Relaxed structures: HfC

In HfC, one Hf atom in 16 was replaced by Pd, Pt or Au. All runs used one cell of 32 atoms, in which the atoms and the lattice relaxed.

HfC (Fm-3m), relaxed in optPBE-vdW (VASP):
{"group": "Fm-3m", "cell": {"a": 4.661}, "sites": [["C", "4b", 0, 0, 0.5], ["Hf", "4a", 0, 0, 0]]}

Pd substituting for Hf in HfC (Fm-3m), 1 in 16, relaxed in r2SCAN (our DFT code):
{"group": "Im-3m", "cell": {"a": 9.26}, "sites": [["C", "8c", 0.25, 0.25, 0.25], ["C", "12d", 0, 0.25, 0.5], ["C", "12e", 0, 0, 0.2524], ["Hf", "6b", 0, 0, 0.5], ["Hf", "24h", 0, 0.2491, 0.2491], ["Pd", "2a", 0, 0, 0]]}

Pd substituting for Hf in HfC (Fm-3m), 1 in 16, relaxed in PBEsol (our DFT code):
{"group": "Im-3m", "cell": {"a": 9.192}, "sites": [["C", "8c", 0.25, 0.25, 0.25], ["C", "12d", 0, 0.25, 0.5], ["C", "12e", 0, 0, 0.2515], ["Hf", "6b", 0, 0, 0.5], ["Hf", "24h", 0, 0.2492, 0.2492], ["Pd", "2a", 0, 0, 0]]}

Pd substituting for Hf in HfC (Fm-3m), 1 in 16, relaxed in optPBE-vdW (VASP):
{"group": "Im-3m", "cell": {"a": 9.305}, "sites": [["C", "8c", 0.25, 0.25, 0.25], ["C", "12d", 0, 0.25, 0.5], ["C", "12e", 0, 0, 0.253], ["Hf", "6b", 0, 0, 0.5], ["Hf", "24h", 0, 0.2491, 0.2491], ["Pd", "2a", 0, 0, 0]]}

Pd substituting for Hf in HfC (Fm-3m), 1 in 16, relaxed in HSE06 (our DFT code):
{"group": "Im-3m", "cell": {"a": 9.257}, "sites": [["C", "8c", 0.25, 0.25, 0.25], ["C", "12d", 0, 0.25, 0.5], ["C", "12e", 0, 0, 0.251], ["Hf", "6b", 0, 0, 0.5], ["Hf", "24h", 0, 0.2491, 0.2491], ["Pd", "2a", 0, 0, 0]]}

Pd substituting for Hf in HfC (Fm-3m), 1 in 16, relaxed in HSE12s (our DFT code):
{"group": "Im-3m", "cell": {"a": 9.256}, "sites": [["C", "8c", 0.25, 0.25, 0.25], ["C", "12d", 0, 0.25, 0.5], ["C", "12e", 0, 0, 0.2508], ["Hf", "6b", 0, 0, 0.5], ["Hf", "24h", 0, 0.2491, 0.2491], ["Pd", "2a", 0, 0, 0]]}

Pt substituting for Hf in HfC (Fm-3m), 1 in 16, relaxed in r2SCAN (our DFT code):
{"group": "Im-3m", "cell": {"a": 9.255}, "sites": [["C", "8c", 0.25, 0.25, 0.25], ["C", "12d", 0, 0.25, 0.5], ["C", "12e", 0, 0, 0.2509], ["Hf", "6b", 0, 0, 0.5], ["Hf", "24h", 0, 0.2492, 0.2492], ["Pt", "2a", 0, 0, 0]]}

Pt substituting for Hf in HfC (Fm-3m), 1 in 16, relaxed in PBEsol (our DFT code):
{"group": "Im-3m", "cell": {"a": 9.189}, "sites": [["C", "8c", 0.25, 0.25, 0.25], ["C", "12d", 0, 0.25, 0.5], ["C", "12e", 0, 0, 0.2502], ["Hf", "6b", 0, 0, 0.5], ["Hf", "24h", 0, 0.2493, 0.2493], ["Pt", "2a", 0, 0, 0]]}

Pt substituting for Hf in HfC (Fm-3m), 1 in 16, relaxed in optPBE-vdW (VASP):
{"group": "Im-3m", "cell": {"a": 9.3}, "sites": [["C", "8c", 0.25, 0.25, 0.25], ["C", "12d", 0, 0.25, 0.5], ["C", "12e", 0, 0, 0.2516], ["Hf", "6b", 0, 0, 0.5], ["Hf", "24h", 0, 0.2493, 0.2493], ["Pt", "2a", 0, 0, 0]]}

Pt substituting for Hf in HfC (Fm-3m), 1 in 16, relaxed in HSE06 (our DFT code):
{"group": "Im-3m", "cell": {"a": 9.252}, "sites": [["C", "8c", 0.25, 0.25, 0.25], ["C", "12d", 0, 0.25, 0.5], ["C", "12e", 0, 0, 0.2502], ["Hf", "6b", 0, 0, 0.5], ["Hf", "24h", 0, 0.2491, 0.2491], ["Pt", "2a", 0, 0, 0]]}

Pt substituting for Hf in HfC (Fm-3m), 1 in 16, relaxed in HSE12s (our DFT code):
{"group": "Im-3m", "cell": {"a": 9.251}, "sites": [["C", "8c", 0.25, 0.25, 0.25], ["C", "12d", 0, 0.25, 0.5], ["C", "12e", 0, 0, 0.2501], ["Hf", "6b", 0, 0, 0.5], ["Hf", "24h", 0, 0.2491, 0.2491], ["Pt", "2a", 0, 0, 0]]}

Au substituting for Hf in HfC (Fm-3m), 1 in 16, relaxed in r2SCAN (our DFT code):
{"group": "Im-3m", "cell": {"a": 9.282}, "sites": [["Au", "2a", 0, 0, 0], ["C", "8c", 0.25, 0.25, 0.25], ["C", "12d", 0, 0.25, 0.5], ["C", "12e", 0, 0, 0.2568], ["Hf", "6b", 0, 0, 0.5], ["Hf", "24h", 0, 0.2495, 0.2495]]}

Au substituting for Hf in HfC (Fm-3m), 1 in 16, relaxed in PBEsol (our DFT code):
{"group": "Im-3m", "cell": {"a": 9.214}, "sites": [["Au", "2a", 0, 0, 0], ["C", "8c", 0.25, 0.25, 0.25], ["C", "12d", 0, 0.25, 0.5], ["C", "12e", 0, 0, 0.2558], ["Hf", "6b", 0, 0, 0.5], ["Hf", "24h", 0, 0.2496, 0.2496]]}

Au substituting for Hf in HfC (Fm-3m), 1 in 16, relaxed in optPBE-vdW (VASP):
{"group": "Im-3m", "cell": {"a": 9.328}, "sites": [["Au", "2a", 0, 0, 0], ["C", "8c", 0.25, 0.25, 0.25], ["C", "12d", 0, 0.25, 0.5], ["C", "12e", 0, 0, 0.2575], ["Hf", "6b", 0, 0, 0.5], ["Hf", "24h", 0, 0.2496, 0.2496]]}

Au substituting for Hf in HfC (Fm-3m), 1 in 16, relaxed in HSE06 (our DFT code):
{"group": "Im-3m", "cell": {"a": 9.277}, "sites": [["Au", "2a", 0, 0, 0], ["C", "8c", 0.25, 0.25, 0.25], ["C", "12d", 0, 0.25, 0.5], ["C", "12e", 0, 0, 0.2547], ["Hf", "6b", 0, 0, 0.5], ["Hf", "24h", 0, 0.2496, 0.2496]]}

Au substituting for Hf in HfC (Fm-3m), 1 in 16, relaxed in HSE12s (our DFT code):
{"group": "Im-3m", "cell": {"a": 9.276}, "sites": [["Au", "2a", 0, 0, 0], ["C", "8c", 0.25, 0.25, 0.25], ["C", "12d", 0, 0.25, 0.5], ["C", "12e", 0, 0, 0.2546], ["Hf", "6b", 0, 0, 0.5], ["Hf", "24h", 0, 0.2496, 0.2496]]}
